Relaxed structures: SnReS2Se2

A uniaxial stress strained SnReS2Se2 along [11-20]. Positive strain is tensile. The atoms and the rest of the lattice relaxed, so that the only stress is the imposed one.

SnReS2Se2 (P3m1), -1% uniaxial strain along [11-20], relaxed in PBE+D3(BJ):
{"group": "Cm", "cell": {"a": 6.083, "b": 3.452, "c": 11.926, "beta": 90.88}, "sites": [["Re", "2a", 0.3346, 0, 0.2591], ["S", "2a", 0.0064, 0, 0.373], ["S", "2a", 0.3371, 0, 0.6058], ["Se", "2a", 0.3237, 0, 0.8928], ["Se", "2a", 0.499, 0.5, 0.128], ["Sn", "2a", 0.4992, 0.5, 0.7412]]}

SnReS2Se2 (P3m1), -2% uniaxial strain along [11-20], relaxed in PBE+D3(BJ):
{"group": "Cm", "cell": {"a": 6.117, "b": 3.417, "c": 11.947, "beta": 91.01}, "sites": [["Re", "2a", 0.3356, 0, 0.2593], ["S", "2a", 0.0091, 0, 0.3731], ["S", "2a", 0.3358, 0, 0.6056], ["Se", "2a", 0.0006, 0, 0.1281], ["Se", "2a", 0.3202, 0, 0.8928], ["Sn", "2a", 0.4987, 0.5, 0.741]]}

SnReS2Se2 (P3m1), -3% uniaxial strain along [11-20], relaxed in PBE+D3(BJ):
{"group": "Cm", "cell": {"a": 6.148, "b": 3.383, "c": 11.975, "beta": 91.0}, "sites": [["Re", "2a", 0.3362, 0, 0.2594], ["S", "2a", 0.0111, 0, 0.3732], ["S", "2a", 0.3337, 0, 0.6055], ["Se", "2a", 0.0025, 0, 0.1282], ["Se", "2a", 0.3179, 0, 0.893], ["Sn", "2a", 0.4985, 0.5, 0.7407]]}

SnReS2Se2 (P3m1), -3% uniaxial strain along [11-20], other dimensions held, relaxed in PBE+D3(BJ):
{"group": "Cm", "cell": {"a": 6.04, "b": 3.383, "c": 11.899, "beta": 90.0}, "sites": [["Re", "2a", 0.3346, 0, 0.2597], ["S", "2a", 0.0043, 0, 0.3749], ["S", "2a", 0.3327, 0, 0.6037], ["Se", "2a", 0.0038, 0, 0.1268], ["Se", "2a", 0.3247, 0, 0.8948], ["Sn", "2a", 0.5, 0.5, 0.7402]]}
